Relaxed structures: Mg3Cu2Zn2P4

In Mg3Cu2Zn2P4, one P atom in 12 (3-fold site) was replaced by C, S or As. All runs used one cell of 33 atoms, in which the atoms and the lattice relaxed.

C substituting for P (3-fold site) in Mg3Cu2Zn2P4 (P-3m1), 1 in 12, relaxed in r2SCAN:
{"group": "P31m", "cell": {"a": 6.715, "c": 13.253}, "sites": [["C", "1a", 0, 0, 0.1167], ["Cu", "1a", 0, 0, 0.8153], ["Cu", "2b", "1/3", "2/3", 0.9225], ["Cu", "3c", 0, 0.6939, 0.1411], ["Mg", "3c", 0, 0.2678, 0.0028], ["Mg", "3c", 0, 0.3367, 0.2522], ["Mg", "3c", 0, 0.3701, 0.747], ["P", "1a", 0, 0, 0.6261], ["P", "2b", "1/3", "2/3", 0.1153], ["P", "2b", "1/3", "2/3", 0.6196], ["P", "3c", 0, 0.6674, 0.3686], ["P", "3c", 0, 0.6695, 0.8693], ["Zn", "1a", 0, 0, 0.4306], ["Zn", "2b", "1/3", "2/3", 0.4318], ["Zn", "3c", 0, 0.673, 0.5633]]}

C substituting for P (3-fold site) in Mg3Cu2Zn2P4 (P-3m1), 1 in 12, relaxed in PBEsol:
{"group": "P31m", "cell": {"a": 6.685, "c": 13.176}, "sites": [["C", "1a", 0, 0, 0.8807], ["Cu", "1a", 0, 0, 0.1825], ["Cu", "2b", "1/3", "2/3", 0.0776], ["Cu", "3c", 0, 0.3064, 0.8585], ["Mg", "3c", 0, 0.6313, 0.2539], ["Mg", "3c", 0, 0.6637, 0.7479], ["Mg", "3c", 0, 0.731, 0.9968], ["P", "1a", 0, 0, 0.3721], ["P", "2b", "1/3", "2/3", 0.3806], ["P", "2b", "1/3", "2/3", 0.8854], ["P", "3c", 0, 0.3318, 0.1306], ["P", "3c", 0, 0.3323, 0.6319], ["Zn", "1a", 0, 0, 0.5682], ["Zn", "2b", "1/3", "2/3", 0.5681], ["Zn", "3c", 0, 0.3265, 0.4379]]}

C substituting for P (3-fold site) in Mg3Cu2Zn2P4 (P-3m1), 1 in 12, relaxed in HSE06:
{"group": "P31m", "cell": {"a": 6.761, "c": 13.239}, "sites": [["C", "1a", 0, 0, 0.8841], ["Cu", "1a", 0, 0, 0.1877], ["Cu", "2b", "1/3", "2/3", 0.0752], ["Cu", "3c", 0, 0.6944, 0.8586], ["Mg", "3c", 0, 0.265, 0.9973], ["Mg", "3c", 0, 0.3375, 0.7488], ["Mg", "3c", 0, 0.3715, 0.2513], ["P", "1a", 0, 0, 0.3761], ["P", "2b", "1/3", "2/3", 0.3793], ["P", "2b", "1/3", "2/3", 0.8839], ["P", "3c", 0, 0.6669, 0.6328], ["P", "3c", 0, 0.6707, 0.1307], ["Zn", "1a", 0, 0, 0.5711], ["Zn", "2b", "1/3", "2/3", 0.569], ["Zn", "3c", 0, 0.672, 0.4359]]}

S substituting for P (3-fold site) in Mg3Cu2Zn2P4 (P-3m1), 1 in 12, relaxed in r2SCAN:
{"group": "P31m", "cell": {"a": 6.77, "c": 13.608}, "sites": [["Cu", "1a", 0, 0, 0.8819], ["Cu", "2b", "1/3", "2/3", 0.8513], ["Cu", "3c", 0, 0.6641, 0.1341], ["Mg", "3c", 0, 0.3178, 0.74], ["Mg", "3c", 0, 0.3419, 0.2638], ["Mg", "3c", 0, 0.3563, 0.9933], ["P", "1a", 0, 0, 0.6203], ["P", "2b", "1/3", "2/3", 0.1289], ["P", "2b", "1/3", "2/3", 0.6257], ["P", "3c", 0, 0.6673, 0.3771], ["P", "3c", 0, 0.6684, 0.8713], ["S", "1a", 0, 0, 0.14], ["Zn", "1a", 0, 0, 0.4359], ["Zn", "2b", "1/3", "2/3", 0.438], ["Zn", "3c", 0, 0.663, 0.5651]]}

S substituting for P (3-fold site) in Mg3Cu2Zn2P4 (P-3m1), 1 in 12, relaxed in PBEsol:
{"group": "P31m", "cell": {"a": 6.75, "c": 13.479}, "sites": [["Cu", "1a", 0, 0, 0.1175], ["Cu", "2b", "1/3", "2/3", 0.1511], ["Cu", "3c", 0, 0.3344, 0.8666], ["Mg", "3c", 0, 0.6458, 0.006], ["Mg", "3c", 0, 0.6581, 0.7364], ["Mg", "3c", 0, 0.6848, 0.2599], ["P", "1a", 0, 0, 0.3801], ["P", "2b", "1/3", "2/3", 0.3722], ["P", "2b", "1/3", "2/3", 0.8706], ["P", "3c", 0, 0.3321, 0.1283], ["P", "3c", 0, 0.3328, 0.6231], ["S", "1a", 0, 0, 0.8617], ["Zn", "1a", 0, 0, 0.5642], ["Zn", "2b", "1/3", "2/3", 0.5614], ["Zn", "3c", 0, 0.3381, 0.435]]}

S substituting for P (3-fold site) in Mg3Cu2Zn2P4 (P-3m1), 1 in 12, relaxed in HSE06:
{"group": "P31m", "cell": {"a": 6.83, "c": 13.514}, "sites": [["Cu", "1a", 0, 0, 0.8944], ["Cu", "2b", "1/3", "2/3", 0.8403], ["Cu", "3c", 0, 0.6672, 0.1296], ["Mg", "3c", 0, 0.3049, 0.7416], ["Mg", "3c", 0, 0.3434, 0.2625], ["Mg", "3c", 0, 0.364, 0.9918], ["P", "1a", 0, 0, 0.6198], ["P", "2b", "1/3", "2/3", 0.1286], ["P", "2b", "1/3", "2/3", 0.6317], ["P", "3c", 0, 0.6658, 0.3776], ["P", "3c", 0, 0.6696, 0.8728], ["S", "1a", 0, 0, 0.1461], ["Zn", "1a", 0, 0, 0.4331], ["Zn", "2b", "1/3", "2/3", 0.4379], ["Zn", "3c", 0, 0.6592, 0.5674]]}

As substituting for P (3-fold site) in Mg3Cu2Zn2P4 (P-3m1), 1 in 12, relaxed in r2SCAN:
{"group": "P31m", "cell": {"a": 6.811, "c": 13.424}, "sites": [["As", "1a", 0, 0, 0.8832], ["Cu", "1a", 0, 0, 0.0837], ["Cu", "2b", "1/3", "2/3", 0.1496], ["Cu", "3c", 0, 0.3425, 0.8575], ["Mg", "3c", 0, 0.634, 0.0034], ["Mg", "3c", 0, 0.6674, 0.7414], ["Mg", "3c", 0, 0.6906, 0.257], ["P", "1a", 0, 0, 0.3812], ["P", "2b", "1/3", "2/3", 0.3769], ["P", "2b", "1/3", "2/3", 0.8725], ["P", "3c", 0, 0.3291, 0.1324], ["P", "3c", 0, 0.3332, 0.6256], ["Zn", "1a", 0, 0, 0.5665], ["Zn", "2b", "1/3", "2/3", 0.565], ["Zn", "3c", 0, 0.338, 0.4351]]}

As substituting for P (3-fold site) in Mg3Cu2Zn2P4 (P-3m1), 1 in 12, relaxed in PBEsol:
{"group": "P31m", "cell": {"a": 6.785, "c": 13.333}, "sites": [["As", "1a", 0, 0, 0.8847], ["Cu", "1a", 0, 0, 0.0842], ["Cu", "2b", "1/3", "2/3", 0.1515], ["Cu", "3c", 0, 0.6581, 0.8565], ["Mg", "3c", 0, 0.3087, 0.2577], ["Mg", "3c", 0, 0.3324, 0.7409], ["Mg", "3c", 0, 0.3665, 0.0036], ["P", "1a", 0, 0, 0.3818], ["P", "2b", "1/3", "2/3", 0.3751], ["P", "2b", "1/3", "2/3", 0.872], ["P", "3c", 0, 0.6663, 0.626], ["P", "3c", 0, 0.6712, 0.1323], ["Zn", "1a", 0, 0, 0.5666], ["Zn", "2b", "1/3", "2/3", 0.5641], ["Zn", "3c", 0, 0.6613, 0.4355]]}

As substituting for P (3-fold site) in Mg3Cu2Zn2P4 (P-3m1), 1 in 12, relaxed in HSE06:
{"group": "P31m", "cell": {"a": 6.867, "c": 13.344}, "sites": [["As", "1a", 0, 0, 0.8766], ["Cu", "1a", 0, 0, 0.0735], ["Cu", "2b", "1/3", "2/3", 0.1612], ["Cu", "3c", 0, 0.342, 0.8602], ["Mg", "3c", 0, 0.6295, 0.0053], ["Mg", "3c", 0, 0.6663, 0.743], ["Mg", "3c", 0, 0.7026, 0.2549], ["P", "1a", 0, 0, 0.382], ["P", "2b", "1/3", "2/3", 0.3716], ["P", "2b", "1/3", "2/3", 0.874], ["P", "3c", 0, 0.3272, 0.1309], ["P", "3c", 0, 0.335, 0.6249], ["Zn", "1a", 0, 0, 0.5692], ["Zn", "2b", "1/3", "2/3", 0.5646], ["Zn", "3c", 0, 0.3413, 0.4328]]}
